Relaxed structures: Sn3Ge2Si2

One point defect at a time was put into Sn3Ge2Si2: Ge vacancy (site 2 of 4); Sn vacancy (next to 1 Ge and 3 Sn); Ge-on-Sn antisite (next to 3 Ge and 1 Sn). The perfect cell has 28 atoms. Its lattice was held, and the atoms relaxed.

Sn3Ge2Si2 (P1), relaxed in PBEsol:
28
Lattice="0 -8.435 0 9.1813 -2.1088 -0.0114 5.3036 2.1088 9.5731" pbc="T T T"
Sn 6.388 -6.327 0.597
Sn 6.388 -2.11 0.597
Sn 4.732 -8.436 1.204
Sn 4.732 -4.219 1.204
Si 9.786 -8.434 1.943
Si 9.786 -4.217 1.943
Sn 8.384 -6.325 2.511
Sn 8.384 -2.108 2.511
Ge 4.04 -4.217 3.732
Ge 4.04 0.001 3.732
Sn 2.46 -6.326 3.789
Sn 2.46 -2.108 3.789
Ge 7.218 -6.326 4.905
Ge 7.218 -2.108 4.905
Si 5.943 -4.217 5.238
Si 5.943 0 5.238
Si 10.389 -8.435 6.061
Si 10.389 -4.217 6.061
Ge 9.152 -6.326 6.453
Ge 9.152 -2.109 6.453
Si 4.877 -4.218 7.353
Si 4.877 0 7.353
Sn 12.547 -8.436 7.523
Sn 12.547 -4.218 7.523
Sn 8.022 -6.326 8.853
Sn 8.022 -2.109 8.853
Ge 6.487 -4.218 9.167
Ge 6.487 0 9.167

A neutral Sn vacancy (next to 1 Ge and 3 Sn) in Sn3Ge2Si2 (P1), 28-atom cell, relaxed in PBEsol:
27
Lattice="0 -8.435 0 9.1813 -2.1088 -0.0114 5.3036 2.1088 9.5731" pbc="T T T"
Sn 5.883 -6.891 0.745
Sn 5.867 -1.54 0.734
Sn 4.929 -4.22 1.179
Si 9.761 -8.448 1.937
Si 9.646 -4.201 1.88
Sn 8.241 -6.368 2.404
Sn 8.201 -2.064 2.414
Ge 4.28 -0.012 3.245
Sn 2.539 -6.427 3.715
Ge 3.989 -4.203 3.658
Sn 2.478 -2.007 3.683
Ge 7.198 -6.337 4.912
Ge 7.205 -2.103 4.916
Si 5.878 -4.216 5.237
Si 5.844 -0.006 5.202
Si 10.504 -8.461 6.055
Si 10.538 -4.187 6.076
Ge 9.253 -6.319 6.373
Ge 9.19 -2.113 6.451
Si 4.928 -4.254 7.424
Si 4.869 0.029 7.429
Sn 12.51 -8.409 7.756
Sn 12.58 -4.248 7.782
Sn 8.085 -2.106 8.905
Sn 8.452 -6.329 8.975
Ge 6.645 -4.299 9.197
Ge 6.629 0.083 9.166

A neutral Ge-on-Sn antisite (next to 3 Ge and 1 Sn) in Sn3Ge2Si2 (P1), 28-atom cell, relaxed in PBEsol:
28
Lattice="0 -8.435 0 9.1813 -2.1088 -0.0114 5.3036 2.1088 9.5731" pbc="T T T"
Sn 6.357 -6.291 0.598
Sn 6.353 -2.147 0.611
Sn 4.598 -4.222 1.111
Sn 4.743 -8.433 1.209
Si 9.781 -8.414 1.91
Si 9.817 -4.238 1.924
Sn 8.369 -6.311 2.506
Sn 8.403 -2.122 2.483
Ge 4.012 -4.223 3.694
Ge 4.031 0.008 3.73
Sn 2.422 -6.334 3.806
Sn 2.444 -2.099 3.815
Ge 7.227 -6.327 4.91
Ge 7.238 -2.107 4.903
Si 5.936 -4.216 5.202
Si 5.943 -0.001 5.229
Si 10.4 -8.45 6.116
Si 10.374 -4.202 6.1
Ge 9.162 -6.329 6.468
Ge 9.1 -2.106 6.56
Si 4.908 -4.198 7.344
Si 4.912 -0.02 7.363
Sn 12.552 -4.218 7.533
Sn 12.593 -8.435 7.559
Ge 8.001 -2.11 8.828
Sn 8.029 -6.326 8.86
Ge 6.568 -4.13 9.137
Ge 6.574 -0.088 9.148

A neutral Ge-on-Sn antisite (next to 3 Ge and 1 Sn) in Sn3Ge2Si2 (P1), 28-atom cell, relaxed in r2SCAN:
28
Lattice="0 -8.4651 0 9.2172 -2.1163 0.0018 5.3382 2.1163 9.6046" pbc="T T T"
Sn 6.369 -6.316 0.623
Sn 6.369 -2.15 0.636
Sn 4.627 -4.235 1.105
Sn 4.768 -8.463 1.206
Si 9.822 -8.444 1.934
Si 9.856 -4.253 1.947
Sn 8.405 -6.335 2.511
Sn 8.438 -2.13 2.492
Ge 4.024 -4.237 3.692
Ge 4.044 0.006 3.729
Sn 2.44 -6.357 3.821
Sn 2.46 -2.107 3.83
Ge 7.267 -6.35 4.926
Ge 7.276 -2.115 4.923
Si 5.948 -4.231 5.215
Si 5.956 -0.001 5.241
Si 10.441 -4.219 6.143
Si 10.464 -8.478 6.157
Ge 9.203 -6.351 6.492
Ge 9.14 -2.115 6.585
Si 4.941 -4.214 7.375
Si 4.945 -0.02 7.393
Sn 12.658 -8.465 7.619
Sn 12.62 -4.234 7.595
Sn 8.077 -6.348 8.892
Ge 8.045 -2.117 8.862
Ge 6.615 -4.146 9.169
Ge 6.621 -0.087 9.179
